Relaxed structures: HfSe2

Biaxial strain was applied to a sheet of HfSe2 in its plane. Positive strain is tensile. Only the atoms relaxed in the strained cells.

A sheet of HfSe2, +1% biaxial strain in its plane, relaxed in PBEsol (ABINIT):
3
Lattice="3.7458 0 0 -1.8729 3.244 0 0 0 16.1758" pbc="T T F"
Se 1.873 1.081 6.534
Hf 0 0 8.088
Se 0 2.163 9.641

A sheet of HfSe2, +2% biaxial strain in its plane, relaxed in PBEsol (ABINIT):
3
Lattice="3.7829 0 0 -1.8914 3.2761 0 0 0 16.1758" pbc="T T F"
Se 1.891 1.092 6.551
Hf 0 0 8.088
Se 0 2.184 9.625

A sheet of HfSe2, +4% biaxial strain in its plane, relaxed in PBEsol (ABINIT):
3
Lattice="3.8571 0 0 -1.9285 3.3403 0 0 0 16.1758" pbc="T T F"
Se 1.929 1.113 6.586
Hf 0 0 8.088
Se 0 2.227 9.59
